Relaxed structures: HfTaC2

In HfTaC2, one Hf atom in 7 was replaced by Ti, Y or Zr. All runs used one cell of 28 atoms, in which the atoms and the lattice relaxed.

Ti substituting for Hf in HfTaC2 (R-3m), 1 in 7, relaxed in LDA (GPAW):
{"group": "R-3", "cell": {"a": 8.351, "c": 15.533}, "sites": [["C", "6c", 0, 0, 0.2468], ["C", "18f", 0.0461, 0.813, 0.9146], ["C", "18f", 0.0477, 0.8093, 0.4199], ["Hf", "18f", 0.0489, 0.809, 0.6667], ["Ta", "3b", 0, 0, 0.5], ["Ta", "18f", 0.0472, 0.8103, 0.166], ["Ti", "3a", 0, 0, 0]]}

Y substituting for Hf in HfTaC2 (R-3m), 1 in 7, relaxed in LDA (GPAW):
{"group": "R-3", "cell": {"a": 8.418, "c": 15.695}, "sites": [["C", "6c", 0, 0, 0.2467], ["C", "18f", 0.047, 0.8095, 0.4198], ["C", "18f", 0.0496, 0.8045, 0.9112], ["Hf", "18f", 0.0466, 0.8096, 0.6668], ["Ta", "3b", 0, 0, 0.5], ["Ta", "18f", 0.0494, 0.8109, 0.1664], ["Y", "3a", 0, 0, 0]]}

Zr substituting for Hf in HfTaC2 (R-3m), 1 in 7, relaxed in LDA (GPAW):
{"group": "R-3", "cell": {"a": 8.39, "c": 15.613}, "sites": [["C", "6c", 0, 0, 0.2466], ["C", "18f", 0.0475, 0.238, 0.4199], ["C", "18f", 0.048, 0.2394, 0.913], ["Hf", "18f", 0.0474, 0.2379, 0.6667], ["Ta", "3b", 0, 0, 0.5], ["Ta", "18f", 0.0477, 0.2382, 0.1666], ["Zr", "3a", 0, 0, 0]]}
